Relaxed structures: PtMoS4

In PtMoS4, every Mo atom was replaced by W or Re. Each began in the structure of PtMoS4, and the atoms and the lattice relaxed within its symmetry.

PtWS4 (C2/m), unstable to distortion according to a learned potential, relaxed in r2SCAN+rVV10 (VASP):
{"group": "C2/m", "cell": {"a": 12.381, "b": 3.406, "c": 6.197, "beta": 118.52}, "sites": [["Pt", "2d", 0, 0.5, 0.5], ["S", "4i", 0.1199, 0, 0.7905], ["S", "4i", 0.1232, 0.5, 0.2923], ["W", "2a", 0, 0, 0]]}

PtWS4 (C2/m), unstable to distortion according to a learned potential, relaxed in rev-vdW-DF2 (VASP):
{"group": "C2/m", "cell": {"a": 12.207, "b": 3.403, "c": 6.236, "beta": 119.04}, "sites": [["Pt", "2d", 0, 0.5, 0.5], ["S", "4i", 0.1232, 0, 0.7946], ["S", "4i", 0.1263, 0.5, 0.2947], ["W", "2a", 0, 0, 0]]}

PtReS4 (C2/m), unstable to distortion according to a learned potential, relaxed in rev-vdW-DF2 (VASP):
{"group": "C2/m", "cell": {"a": 11.867, "b": 3.341, "c": 6.322, "beta": 120.0}, "sites": [["Pt", "2d", 0, 0.5, 0.5], ["Re", "2a", 0, 0, 0], ["S", "4i", 0.1256, 0, 0.7996], ["S", "4i", 0.1277, 0.5, 0.2961]]}
